YAgZn (P-6m2)

This crystal was built from YAgAl (P-6m2) by replacing Al by Zn.

Method
The geometry is from r2SCAN (our DFT code, 500 eV cutoff) under symmetry constraints. Values from PBEsol (our DFT code) follow a separate relaxation.

Computing times, on virtual CPUs of a shared AMD EPYC server
Method | k-points | One run
r2SCAN (our DFT code) | 9×9×5 | 43 s on 1 CPU
PBEsol (our DFT code) | 9×9×5 | 30 s on 1 CPU
rSCAN (VASP) | 9×9×5 | not given
HSE06 (our DFT code) | 7×7×4 | 84 s on 4 CPUs
HSEsol+SOC (our DFT code) | 7×7×4 | 4.6 min on 12 CPUs
One run is the wall time to compute the 6-atom cell from scratch, at fixed geometry with those k-points, plus any analysis of its bands, orbitals and charges, which differs between methods.

A machine-learned potential finds that this structure, once disturbed, distorts and gains at least 7 meV per atom. The plasma energy is the unscreened one, from the bands' slopes on the Fermi surface, which was sampled on a fine grid of its own, and not on the k-mesh. It is not the plasmon's energy, which is shifted by transitions between bands. Among metals that have been measured, Drude fits to optical data mostly come within 10% of such values for simple and noble metals. They are up to about 40% lower for transition metals and their compounds, and lower still for strongly correlated ones. The mean over directions is a root mean square. The product ρλ of resistivity and mean free path follows from the Fermi surface alone, which was sampled on a fine grid of its own, and not on the k-mesh. It assumes one mean free path λ for all electrons, and gives neither ρ nor λ by itself. The smaller it is, the less resistivity a thin film's or wire's surfaces add. As a guide to real films it is rough: among metals that have been measured, fits to resistivity against thickness match it for some, and are larger for most, at times tenfold. The mean over directions is a harmonic one.

Structure
The crystal is hexagonal (P-6m2). Its 6-atom cell in extended XYZ format, in Å:
6
Lattice="4.5428 0 0 -2.2714 3.9342 0 0 0 7.0802" pbc="T T T"
Zn 2.271 1.311 1.77
Zn 2.271 1.311 5.31
Y 0 0 0
Y 0 0 3.54
Ag 0 2.623 1.77
Ag 0 2.623 5.31

Properties
Property | Method and value
Formation energy (eV/atom) | r2SCAN gives −0.360, PBEsol gives −0.352
Volume per atom (Å³) | r2SCAN gives 21.09, PBEsol gives 20.30
Drude plasma energy (mean over directions), in eV | r2SCAN gives 5.35, PBEsol gives 5.17
Resistivity times mean free path, ρλ (mean over directions), in 10⁻¹⁶ Ω m² | r2SCAN gives 10.3, PBEsol gives 10.4

It has no band gap in r2SCAN. It has none in HSE06 or HSEsol+SOC either.

Stability
At 0 K, PBEsol finds no imaginary vibration at the zone centre, though the machine-learned potential PET-OMAD-S finds it unstable, with imaginary vibration in a supercell of 48 atoms (down to 52i cm⁻¹).